Computed properties of Pt2RuAl (P4/mmm)

This crystal was derived from Pt2CuAl (P4/mmm) by replacing Cu by Ru.

The geometry is from PBEsol (VASP, 500 eV cutoff) under symmetry constraints. Values from the machine-learned potential PET-OMAD-S follow a separate relaxation.

Computing times, on virtual CPUs of a shared Intel Xeon server
Method | k-points | One run
PBEsol (VASP) | 10×10×11 | 52 s on 1 CPU
PET-OMAD-S | n/a | under 1 s on 1 CPU
One run is the wall time to compute the 4-atom cell from scratch, at fixed geometry with those k-points, plus any analysis of its bands, orbitals and charges, which differs between methods.

A machine-learned potential finds that this structure, once disturbed, distorts and gains at least 41 meV per atom. The Fermi velocity is from interpolated bands, which at times puts it 10 to 20% too low. The density of states is a broadened average over interpolated bands, and can be 20% or more from the value at the Fermi level itself.

The crystal is tetragonal (P4/mmm). Its primitive cell in POSCAR format:
Pt2RuAl
1.0
3.79 0 0
0 3.79 0
0 0 3.9534
Al Ru Pt
1 1 2
Direct
0 0 0
0.5 0.5 0
0 0.5 0.5
0.5 0 0.5

At 0 K, PBEsol finds no imaginary vibration at the zone centre.

Property | Method and value
Formation energy (eV/atom) | PBEsol gives −0.447, PET-OMAD-S gives −0.449
Volume per atom (Å³) | PBEsol gives 14.20, PET-OMAD-S gives 14.12
Bulk modulus (GPa) | PBEsol gives 258, PET-OMAD-S gives 244
Density of states at E_F (states/eV per atom) | PBEsol gives 0.88
Shear modulus (GPa) | PBEsol gives 106, PET-OMAD-S gives 102
Highest phonon at Γ (cm⁻¹) | PBEsol gives 264, PET-OMAD-S gives 262
Mean Fermi velocity (10⁵ m/s) | PBEsol gives 3.9

It has no band gap in PBEsol, and the states at the Fermi level are mainly Ru d and Pt d.